Computed properties of Na2CuCl3 (P-3m1)

This crystal was built from Ag2AuCl3 (P-3m1; itself made from AgCl by substitution) by replacing Ag by Na, then replacing Au by Cu.

Method
GPAW relaxed the cell in PBEsol, with GPAW's PBE PAW data sets, plane waves to 550 eV, Gaussian smearing of 0.1 eV. A copy was also relaxed with the machine-learned potential PET-OMAD-S.

Computing times, on virtual CPUs of a shared server
Method | k-points | One run
PBEsol (GPAW) | 10×10×4 | 2.5 min on 2 CPUs
PET-OMAD-S | n/a | under 1 s on 1 CPU
One run is the wall time to compute the 6-atom cell from scratch, at fixed geometry with those k-points, plus any analysis of its bands, orbitals and charges, which differs between methods.

A machine-learned potential finds that this structure, once disturbed, distorts and gains at least 78 meV per atom.

Properties
Method | Band gap (eV) | Formation energy (eV/atom) | Volume per atom (Å³) | Harmonic-mean electron mass (m_e)
PBEsol | 1.65 | −1.307 | 19.46 | 0.359
PET-OMAD-S | n/a | −1.284 | 19.47 | n/a

In PBEsol the gap is direct; the valence edge is mainly Cu d; the conduction edge is mainly Cl s and Cu s.

Stability
At 0 K, PET-OMAD-S finds it unstable against strain.

Structure
data_Na2CuCl3
_symmetry_space_group_name_H-M 'P-3m1'
_symmetry_Int_Tables_number 164
_cell_length_a 3.814
_cell_length_b 3.814
_cell_length_c 9.271
_cell_angle_alpha 90
_cell_angle_beta 90
_cell_angle_gamma 120
loop_
_atom_site_label
_atom_site_fract_x
_atom_site_fract_y
_atom_site_fract_z
Cl1 0.3333 0.6667 0.1396
Cl2 0 0 0.5
Na1 0.6667 0.3333 0.3205
Cu1 0 0 0

Na has 6 Cl at 2.76 to 2.77 Å; Cu has 6 Cl at 2.55 Å.